Relaxed structures: PdNi2GeSi2

In PdNi2GeSi2 at 4 GPa, every Ni atom was replaced by Ti, Co or Ir. Each began in the structure of PdNi2GeSi2, and the atoms and the lattice relaxed at 4 GPa within its symmetry.

PdTi2GeSi2 (P4mm), at 4 GPa, relaxed in PBEsol:
{"group": "P4mm", "cell": {"a": 3.328, "c": 15.696}, "sites": [["Ge", "1a", 0, 0, 0.0431], ["Ge", "1a", 0, 0, 0.3778], ["Pd", "1b", 0.5, 0.5, 0.1192], ["Pd", "1b", 0.5, 0.5, 0.4534], ["Si", "1a", 0, 0, 0.7115], ["Si", "1b", 0.5, 0.5, 0.2868], ["Si", "1b", 0.5, 0.5, 0.6235], ["Si", "1b", 0.5, 0.5, 0.9534], ["Ti", "1a", 0, 0, 0.2151], ["Ti", "1a", 0, 0, 0.5482], ["Ti", "1a", 0, 0, 0.8785], ["Ti", "1b", 0.5, 0.5, 0.7894]]}

PdCo2GeSi2 (P4mm), at 4 GPa, spin-polarized, relaxed in PBEsol:
{"group": "P4mm", "cell": {"a": 3.124, "c": 15.018}, "sites": [["Co", "1a", 0, 0, 0.228], ["Co", "1a", 0, 0, 0.5691], ["Co", "1a", 0, 0, 0.8814], ["Co", "1b", 0.5, 0.5, 0.7765], ["Ge", "1a", 0, 0, 0.0377], ["Ge", "1a", 0, 0, 0.3833], ["Pd", "1b", 0.5, 0.5, 0.1127], ["Pd", "1b", 0.5, 0.5, 0.4583], ["Si", "1a", 0, 0, 0.7229], ["Si", "1b", 0.5, 0.5, 0.2754], ["Si", "1b", 0.5, 0.5, 0.6254], ["Si", "1b", 0.5, 0.5, 0.9293]]}

PdIr2GeSi2 (P4mm), at 4 GPa, relaxed in PBEsol:
{"group": "P4mm", "cell": {"a": 3.295, "c": 15.35}, "sites": [["Ge", "1a", 0, 0, 0.0524], ["Ge", "1a", 0, 0, 0.3866], ["Ir", "1a", 0, 0, 0.2258], ["Ir", "1a", 0, 0, 0.5612], ["Ir", "1a", 0, 0, 0.8924], ["Ir", "1b", 0.5, 0.5, 0.7707], ["Pd", "1b", 0.5, 0.5, 0.1103], ["Pd", "1b", 0.5, 0.5, 0.4446], ["Si", "1a", 0, 0, 0.7179], ["Si", "1b", 0.5, 0.5, 0.2789], ["Si", "1b", 0.5, 0.5, 0.616], ["Si", "1b", 0.5, 0.5, 0.9431]]}
